Relaxed structures: Mg2PdZn5

In Mg2PdZn5, one Mg atom in 8 was replaced by Mn or Cu. All runs used one cell of 32 atoms, in which the atoms and the lattice relaxed.

Mg2PdZn5 (I4/mmm), relaxed in r2SCAN (doubtful: the k-mesh, or the interpolation on it, may be too coarse):
{"group": "I4/mmm", "cell": {"a": 5.46, "c": 8.171}, "sites": [["Mg", "4c", 0, 0.5, 0], ["Pd", "2a", 0, 0, 0], ["Zn", "2b", 0, 0, 0.5], ["Zn", "8f", 0.25, 0.25, 0.25]]}

Mg2PdZn5 (I4/mmm), relaxed in PBEsol (doubtful: the k-mesh, or the interpolation on it, may be too coarse):
{"group": "I4/mmm", "cell": {"a": 5.447, "c": 8.11}, "sites": [["Mg", "4c", 0, 0.5, 0], ["Pd", "2a", 0, 0, 0], ["Zn", "2b", 0, 0, 0.5], ["Zn", "8f", 0.25, 0.25, 0.25]]}

Mg2PdZn5 (I4/mmm), relaxed in r2SCAN+rVV10 (doubtful: the k-mesh, or the interpolation on it, may be too coarse):
{"group": "I4/mmm", "cell": {"a": 5.439, "c": 8.127}, "sites": [["Mg", "4c", 0, 0.5, 0], ["Pd", "2a", 0, 0, 0], ["Zn", "2b", 0, 0, 0.5], ["Zn", "8f", 0.25, 0.25, 0.25]]}

Mg2PdZn5 (I4/mmm), relaxed in HSEsol (doubtful: the k-mesh, or the interpolation on it, may be too coarse):
{"group": "I4/mmm", "cell": {"a": 5.45, "c": 8.194}, "sites": [["Mg", "4c", 0, 0.5, 0], ["Pd", "2a", 0, 0, 0], ["Zn", "2b", 0, 0, 0.5], ["Zn", "8f", 0.25, 0.25, 0.25]]}

Mg2PdZn5 (I4/mmm), relaxed in HSE06 (doubtful: the k-mesh, or the interpolation on it, may be too coarse):
{"group": "I4/mmm", "cell": {"a": 5.518, "c": 8.31}, "sites": [["Mg", "4c", 0, 0.5, 0], ["Pd", "2a", 0, 0, 0], ["Zn", "2b", 0, 0, 0.5], ["Zn", "8f", 0.25, 0.25, 0.25]]}

Mn substituting for Mg in Mg2PdZn5 (I4/mmm), 1 in 8, spin-polarized, relaxed in r2SCAN (doubtful: the k-mesh, or the interpolation on it, may be too coarse):
{"group": "Fmmm", "cell": {"a": 11.046, "b": 11.094, "c": 15.754}, "sites": [["Mg", "4b", 0, 0, 0.5], ["Mg", "8e", 0.25, 0.25, 0], ["Mg", "8f", 0.25, 0.25, 0.25], ["Mg", "8i", 0, 0, 0.2503], ["Mn", "4a", 0, 0, 0], ["Pd", "8d", 0.25, 0, 0.25], ["Pd", "8h", 0, 0.2486, 0.5], ["Zn", "8c", 0, 0.25, 0.25], ["Zn", "8g", 0.2432, 0, 0], ["Zn", "32p", 0.1224, 0.1226, 0.1226], ["Zn", "32p", 0.1253, 0.1246, 0.3749]]}

Mn substituting for Mg in Mg2PdZn5 (I4/mmm), 1 in 8, spin-polarized, relaxed in PBEsol (doubtful: the k-mesh, or the interpolation on it, may be too coarse):
{"group": "Fmmm", "cell": {"a": 10.979, "b": 11.059, "c": 15.623}, "sites": [["Mg", "4b", 0, 0, 0.5], ["Mg", "8e", 0.25, 0.25, 0], ["Mg", "8f", 0.25, 0.25, 0.25], ["Mg", "8i", 0, 0, 0.2503], ["Mn", "4a", 0, 0, 0], ["Pd", "8d", 0.25, 0, 0.25], ["Pd", "8h", 0, 0.2479, 0.5], ["Zn", "8c", 0, 0.25, 0.25], ["Zn", "8g", 0.2406, 0, 0], ["Zn", "32p", 0.1212, 0.1218, 0.1216], ["Zn", "32p", 0.1256, 0.1244, 0.3749]]}

Mn substituting for Mg in Mg2PdZn5 (I4/mmm), 1 in 8, spin-polarized, relaxed in r2SCAN+rVV10 (doubtful: the k-mesh, or the interpolation on it, may be too coarse):
{"group": "Fmmm", "cell": {"a": 10.998, "b": 11.046, "c": 15.674}, "sites": [["Mg", "4b", 0, 0, 0.5], ["Mg", "8e", 0.25, 0.25, 0], ["Mg", "8f", 0.25, 0.25, 0.25], ["Mg", "8i", 0, 0, 0.2503], ["Mn", "4a", 0, 0, 0], ["Pd", "8d", 0.25, 0, 0.25], ["Pd", "8h", 0, 0.2486, 0.5], ["Zn", "8c", 0, 0.25, 0.25], ["Zn", "8g", 0.2433, 0, 0], ["Zn", "32p", 0.1225, 0.1226, 0.1226], ["Zn", "32p", 0.1253, 0.1247, 0.3749]]}

Mn substituting for Mg in Mg2PdZn5 (I4/mmm), 1 in 8, spin-polarized, relaxed in HSEsol (doubtful: the k-mesh, or the interpolation on it, may be too coarse):
{"group": "Fmmm", "cell": {"a": 10.886, "b": 10.899, "c": 16.3}, "sites": [["Mg", "4b", 0, 0, 0.5], ["Mg", "8e", 0.25, 0.25, 0], ["Mg", "8f", 0.25, 0.25, 0.25], ["Mg", "8i", 0, 0, 0.2501], ["Mn", "4a", 0, 0, 0], ["Pd", "8d", 0.25, 0, 0.25], ["Pd", "8h", 0, 0.2493, 0.5], ["Zn", "8c", 0, 0.25, 0.25], ["Zn", "8g", 0.2454, 0, 0], ["Zn", "32p", 0.1237, 0.1231, 0.1232], ["Zn", "32p", 0.1252, 0.125, 0.375]]}

Mn substituting for Mg in Mg2PdZn5 (I4/mmm), 1 in 8, spin-polarized, relaxed in HSE06 (doubtful):
{"group": "Fmmm", "cell": {"a": 11.014, "b": 11.04, "c": 16.543}, "sites": [["Mg", "4b", 0, 0, 0.5], ["Mg", "8e", 0.25, 0.25, 0], ["Mg", "8f", 0.25, 0.25, 0.25], ["Mg", "8i", 0, 0, 0.2501], ["Mn", "4a", 0, 0, 0], ["Pd", "8d", 0.25, 0, 0.25], ["Pd", "8h", 0, 0.2492, 0.5], ["Zn", "8c", 0, 0.25, 0.25], ["Zn", "8g", 0.2459, 0, 0], ["Zn", "32p", 0.1239, 0.1234, 0.1234], ["Zn", "32p", 0.1252, 0.125, 0.375]]}

Cu substituting for Mg in Mg2PdZn5 (I4/mmm), 1 in 8, relaxed in r2SCAN (doubtful: the k-mesh, or the interpolation on it, may be too coarse):
{"group": "Fmmm", "cell": {"a": 11.144, "b": 11.237, "c": 15.274}, "sites": [["Cu", "4a", 0, 0, 0], ["Mg", "4b", 0, 0, 0.5], ["Mg", "8e", 0.25, 0.25, 0], ["Mg", "8f", 0.25, 0.25, 0.25], ["Mg", "8i", 0, 0, 0.2521], ["Pd", "8d", 0.25, 0, 0.25], ["Pd", "8h", 0, 0.2472, 0.5], ["Zn", "8c", 0, 0.25, 0.25], ["Zn", "8g", 0.2417, 0, 0], ["Zn", "32p", 0.12, 0.1219, 0.1213], ["Zn", "32p", 0.1273, 0.1244, 0.376]]}

Cu substituting for Mg in Mg2PdZn5 (I4/mmm), 1 in 8, relaxed in PBEsol (doubtful: the k-mesh, or the interpolation on it, may be too coarse):
{"group": "Fmmm", "cell": {"a": 11.082, "b": 11.176, "c": 15.249}, "sites": [["Cu", "4a", 0, 0, 0], ["Mg", "4b", 0, 0, 0.5], ["Mg", "8e", 0.25, 0.25, 0], ["Mg", "8f", 0.25, 0.25, 0.25], ["Mg", "8i", 0, 0, 0.252], ["Pd", "8d", 0.25, 0, 0.25], ["Pd", "8h", 0, 0.2477, 0.5], ["Zn", "8c", 0, 0.25, 0.25], ["Zn", "8g", 0.2415, 0, 0], ["Zn", "32p", 0.1201, 0.1218, 0.1214], ["Zn", "32p", 0.1272, 0.1245, 0.3759]]}

Cu substituting for Mg in Mg2PdZn5 (I4/mmm), 1 in 8, relaxed in r2SCAN+rVV10 (doubtful: the k-mesh, or the interpolation on it, may be too coarse):
{"group": "Fmmm", "cell": {"a": 11.096, "b": 11.183, "c": 15.212}, "sites": [["Cu", "4a", 0, 0, 0], ["Mg", "4b", 0, 0, 0.5], ["Mg", "8e", 0.25, 0.25, 0], ["Mg", "8f", 0.25, 0.25, 0.25], ["Mg", "8i", 0, 0, 0.2521], ["Pd", "8d", 0.25, 0, 0.25], ["Pd", "8h", 0, 0.2475, 0.5], ["Zn", "8c", 0, 0.25, 0.25], ["Zn", "8g", 0.2417, 0, 0], ["Zn", "32p", 0.1202, 0.1219, 0.1214], ["Zn", "32p", 0.1272, 0.1245, 0.3759]]}

Cu substituting for Mg in Mg2PdZn5 (I4/mmm), 1 in 8, relaxed in HSEsol (doubtful: the k-mesh, or the interpolation on it, may be too coarse):
{"group": "Fmmm", "cell": {"a": 11.15, "b": 11.239, "c": 15.238}, "sites": [["Cu", "4a", 0, 0, 0], ["Mg", "4b", 0, 0, 0.5], ["Mg", "8e", 0.25, 0.25, 0], ["Mg", "8f", 0.25, 0.25, 0.25], ["Mg", "8i", 0, 0, 0.2518], ["Pd", "8d", 0.25, 0, 0.25], ["Pd", "8h", 0, 0.2465, 0.5], ["Zn", "8c", 0, 0.25, 0.25], ["Zn", "8g", 0.2421, 0, 0], ["Zn", "32p", 0.12, 0.1221, 0.1211], ["Zn", "32p", 0.1273, 0.1243, 0.3759]]}

Cu substituting for Mg in Mg2PdZn5 (I4/mmm), 1 in 8, relaxed in HSE06 (doubtful: the k-mesh, or the interpolation on it, may be too coarse):
{"group": "Fmmm", "cell": {"a": 11.286, "b": 11.386, "c": 15.448}, "sites": [["Cu", "4a", 0, 0, 0], ["Mg", "4b", 0, 0, 0.5], ["Mg", "8e", 0.25, 0.25, 0], ["Mg", "8f", 0.25, 0.25, 0.25], ["Mg", "8i", 0, 0, 0.2517], ["Pd", "8d", 0.25, 0, 0.25], ["Pd", "8h", 0, 0.2457, 0.5], ["Zn", "8c", 0, 0.25, 0.25], ["Zn", "8g", 0.2423, 0, 0], ["Zn", "32p", 0.12, 0.1224, 0.1211], ["Zn", "32p", 0.1273, 0.1243, 0.3759]]}
